Relaxed structures: SnGe2SiO8

Biaxial strain was applied to SnGe2SiO8 in the (100) plane. Positive strain is tensile. Indices refer to the conventional cell of the ordered crystal (C2). The atoms and the rest of the lattice relaxed, so that the only stress is the imposed one.

SnGe2SiO8 (C2), -3% biaxial strain in the (100) plane, relaxed in PBEsol (VASP) (doubtful):
{"group": "C2", "cell": {"a": 7.164, "b": 6.803, "c": 7.198, "beta": 90.3}, "sites": [["Ge", "4c", 0.17, 0.999, 0.2682], ["O", "4c", 0.0203, 0.2012, 0.2428], ["O", "4c", 0.0332, 0.7911, 0.312], ["O", "4c", 0.1822, 0.5239, 0.5399], ["O", "4c", 0.2216, 0.4901, 0.9502], ["Si", "2b", 0, 0.6613, 0.5], ["Sn", "2a", 0, 0.3279, 0]]}

SnGe2SiO8 (C2), -1.5% biaxial strain in the (100) plane, relaxed in PBEsol (VASP):
{"group": "C2", "cell": {"a": 7.1, "b": 6.908, "c": 7.309, "beta": 90.17}, "sites": [["Ge", "4c", 0.1715, 0.999, 0.2684], ["O", "4c", 0.0206, 0.198, 0.2396], ["O", "4c", 0.0351, 0.7941, 0.3152], ["O", "4c", 0.1822, 0.5293, 0.5417], ["O", "4c", 0.2197, 0.4859, 0.9471], ["Si", "2b", 0, 0.6662, 0.5], ["Sn", "2a", 0, 0.3216, 0]]}

SnGe2SiO8 (C2), +1.5% biaxial strain in the (100) plane, relaxed in PBEsol (VASP):
{"group": "C2", "cell": {"a": 6.996, "b": 7.118, "c": 7.531, "beta": 90.05}, "sites": [["Ge", "4c", 0.1753, 0.0011, 0.7316], ["O", "4c", 0.022, 0.8092, 0.7674], ["O", "4c", 0.0404, 0.2001, 0.6784], ["O", "4c", 0.1814, 0.4597, 0.4538], ["O", "4c", 0.2153, 0.5229, 0.0591], ["Si", "2b", 0, 0.3244, 0.5], ["Sn", "2a", 0, 0.6898, 0]]}

SnGe2SiO8 (C2), +3% biaxial strain in the (100) plane, relaxed in PBEsol (VASP):
{"group": "C2", "cell": {"a": 6.952, "b": 7.223, "c": 7.643, "beta": 90.13}, "sites": [["Ge", "4c", 0.1775, 0.0011, 0.7317], ["O", "4c", 0.023, 0.813, 0.7711], ["O", "4c", 0.0436, 0.1972, 0.6752], ["O", "4c", 0.1809, 0.454, 0.4512], ["O", "4c", 0.2129, 0.5273, 0.0622], ["Si", "2b", 0, 0.3198, 0.5], ["Sn", "2a", 0, 0.6949, 0]]}

SnGe2SiO8 (C2), +3% biaxial strain in the (100) plane, other dimensions held, relaxed in PBEsol (VASP):
{"group": "C2", "cell": {"a": 7.049, "b": 7.223, "c": 7.643, "beta": 90.05}, "sites": [["Ge", "4c", 0.1803, 0.9987, 0.2678], ["O", "4c", 0.027, 0.186, 0.2279], ["O", "4c", 0.0469, 0.8041, 0.3259], ["O", "4c", 0.1777, 0.5472, 0.551], ["O", "4c", 0.2114, 0.4706, 0.9376], ["Si", "2b", 0, 0.6815, 0.5], ["Sn", "2a", 0, 0.3054, 0]]}
